Relaxed structures: In3SbTe2

In In3SbTe2 at 0.5 GPa, every Te atom was replaced by S or Se. Each began in the structure of In3SbTe2, and the atoms and the lattice relaxed at 0.5 GPa within its symmetry.

In3SbTe2 (Immm), at 0.5 GPa, relaxed in SG4 (VASP):
{"group": "Immm", "cell": {"a": 4.302, "b": 6.048, "c": 12.866}, "sites": [["In", "2a", 0, 0, 0], ["In", "4i", 0, 0, 0.3405], ["Sb", "2d", 0, 0.5, 0], ["Te", "4j", 0, 0.5, 0.3287]]}

In3SbTe2 (Immm), at 0.5 GPa, relaxed in BLYP (VASP):
{"group": "Immm", "cell": {"a": 4.53, "b": 6.37, "c": 13.603}, "sites": [["In", "2a", 0, 0, 0], ["In", "4i", 0, 0, 0.3406], ["Sb", "2d", 0, 0.5, 0], ["Te", "4j", 0, 0.5, 0.3272]]}

In3SbTe2 (Immm), at 0.5 GPa, relaxed in HSE06 (our DFT code):
{"group": "Immm", "cell": {"a": 4.327, "b": 6.11, "c": 13.086}, "sites": [["In", "2a", 0, 0, 0], ["In", "4i", 0, 0, 0.3416], ["Sb", "2d", 0, 0.5, 0], ["Te", "4j", 0, 0.5, 0.3281]]}

In3SbTe2 (Immm), at 0.5 GPa, relaxed in LDA (SIESTA):
{"group": "Immm", "cell": {"a": 4.299, "b": 6.047, "c": 12.875}, "sites": [["In", "2a", 0, 0, 0], ["In", "4i", 0, 0, 0.3407], ["Sb", "2d", 0, 0.5, 0], ["Te", "4j", 0, 0.5, 0.3289]]}

In3SbS2 (Immm), at 0.5 GPa, relaxed in r2SCAN (our DFT code):
{"group": "Immm", "cell": {"a": 4.047, "b": 5.833, "c": 12.369}, "sites": [["In", "2a", 0, 0, 0], ["In", "4i", 0, 0, 0.3252], ["S", "4j", 0, 0.5, 0.3196], ["Sb", "2d", 0, 0.5, 0]]}

In3SbS2 (Immm), at 0.5 GPa, relaxed in PBEsol (our DFT code):
{"group": "Immm", "cell": {"a": 4.016, "b": 5.775, "c": 12.219}, "sites": [["In", "2a", 0, 0, 0], ["In", "4i", 0, 0, 0.3234], ["S", "4j", 0, 0.5, 0.3236], ["Sb", "2d", 0, 0.5, 0]]}

In3SbS2 (Immm), at 0.5 GPa, relaxed in r2SCAN+SOC (our DFT code):
{"group": "Immm", "cell": {"a": 4.045, "b": 5.833, "c": 12.369}, "sites": [["In", "2a", 0, 0, 0], ["In", "4i", 0, 0, 0.3251], ["S", "4j", 0, 0.5, 0.3196], ["Sb", "2d", 0, 0.5, 0]]}

In3SbS2 (Immm), at 0.5 GPa, relaxed in HSE06 (our DFT code):
{"group": "Immm", "cell": {"a": 4.039, "b": 5.823, "c": 12.389}, "sites": [["In", "2a", 0, 0, 0], ["In", "4i", 0, 0, 0.3255], ["S", "4j", 0, 0.5, 0.3178], ["Sb", "2d", 0, 0.5, 0]]}

In3SbSe2 (Immm), at 0.5 GPa, relaxed in r2SCAN (our DFT code):
{"group": "Immm", "cell": {"a": 4.175, "b": 5.921, "c": 12.587}, "sites": [["In", "2a", 0, 0, 0], ["In", "4i", 0, 0, 0.3308], ["Sb", "2d", 0, 0.5, 0], ["Se", "4j", 0, 0.5, 0.3243]]}

In3SbSe2 (Immm), at 0.5 GPa, relaxed in PBEsol (our DFT code):
{"group": "Immm", "cell": {"a": 4.148, "b": 5.859, "c": 12.436}, "sites": [["In", "2a", 0, 0, 0], ["In", "4i", 0, 0, 0.3298], ["Sb", "2d", 0, 0.5, 0], ["Se", "4j", 0, 0.5, 0.3271]]}

In3SbSe2 (Immm), at 0.5 GPa, relaxed in SG4 (VASP):
{"group": "Immm", "cell": {"a": 4.14, "b": 5.842, "c": 12.385}, "sites": [["In", "2a", 0, 0, 0], ["In", "4i", 0, 0, 0.3295], ["Sb", "2d", 0, 0.5, 0], ["Se", "4j", 0, 0.5, 0.3277]]}

In3SbSe2 (Immm), at 0.5 GPa, relaxed in BLYP (VASP):
{"group": "Immm", "cell": {"a": 4.309, "b": 6.186, "c": 13.117}, "sites": [["In", "2a", 0, 0, 0], ["In", "4i", 0, 0, 0.3291], ["Sb", "2d", 0, 0.5, 0], ["Se", "4j", 0, 0.5, 0.3219]]}

In3SbSe2 (Immm), at 0.5 GPa, relaxed in r2SCAN+SOC (our DFT code):
{"group": "Immm", "cell": {"a": 4.174, "b": 5.923, "c": 12.586}, "sites": [["In", "2a", 0, 0, 0], ["In", "4i", 0, 0, 0.3307], ["Sb", "2d", 0, 0.5, 0], ["Se", "4j", 0, 0.5, 0.3244]]}

In3SbSe2 (Immm), at 0.5 GPa, relaxed in HSE06 (our DFT code):
{"group": "Immm", "cell": {"a": 4.156, "b": 5.922, "c": 12.618}, "sites": [["In", "2a", 0, 0, 0], ["In", "4i", 0, 0, 0.3309], ["Sb", "2d", 0, 0.5, 0], ["Se", "4j", 0, 0.5, 0.3226]]}

In3SbSe2 (Immm), at 0.5 GPa, relaxed in LDA (SIESTA):
{"group": "Immm", "cell": {"a": 4.142, "b": 5.846, "c": 12.416}, "sites": [["In", "2a", 0, 0, 0], ["In", "4i", 0, 0, 0.331], ["Sb", "2d", 0, 0.5, 0], ["Se", "4j", 0, 0.5, 0.3271]]}
